Relaxed structures: YN

In YN, a fraction x of the Y atoms was replaced by Ti. Every composition used one cell of 8 atoms with 4 of these sites, and the atoms and the lattice relaxed.

Y3TiN4 (Pm-3m), unstable to distortion according to a learned potential, relaxed in PBEsol (VASP):
{"group": "Pm-3m", "cell": {"a": 4.709}, "sites": [["N", "1b", 0.5, 0.5, 0.5], ["N", "3d", 0, 0, 0.5], ["Ti", "1a", 0, 0, 0], ["Y", "3c", 0, 0.5, 0.5]]}

YTiN2 (P4/mmm), relaxed in PBEsol (VASP):
{"group": "P4/mmm", "cell": {"a": 3.231, "c": 4.53}, "sites": [["N", "1b", 0, 0, 0.5], ["N", "1c", 0.5, 0.5, 0], ["Ti", "1a", 0, 0, 0], ["Y", "1d", 0.5, 0.5, 0.5]]}

YTiN2 (P4/mmm), relaxed in PBE (Quantum ESPRESSO):
{"group": "P4/mmm", "cell": {"a": 3.266, "c": 4.577}, "sites": [["N", "1b", 0, 0, 0.5], ["N", "1c", 0.5, 0.5, 0], ["Ti", "1a", 0, 0, 0], ["Y", "1d", 0.5, 0.5, 0.5]]}

YTi3N4 (Pm-3m), relaxed in PBEsol (VASP):
{"group": "Pm-3m", "cell": {"a": 4.389}, "sites": [["N", "1a", 0, 0, 0], ["N", "3c", 0, 0.5, 0.5], ["Ti", "3d", 0, 0, 0.5], ["Y", "1b", 0.5, 0.5, 0.5]]}

YTi3N4 (Pm-3m), relaxed in WC (SIESTA):
{"group": "Pm-3m", "cell": {"a": 4.403}, "sites": [["N", "1a", 0, 0, 0], ["N", "3c", 0, 0.5, 0.5], ["Ti", "3d", 0, 0, 0.5], ["Y", "1b", 0.5, 0.5, 0.5]]}
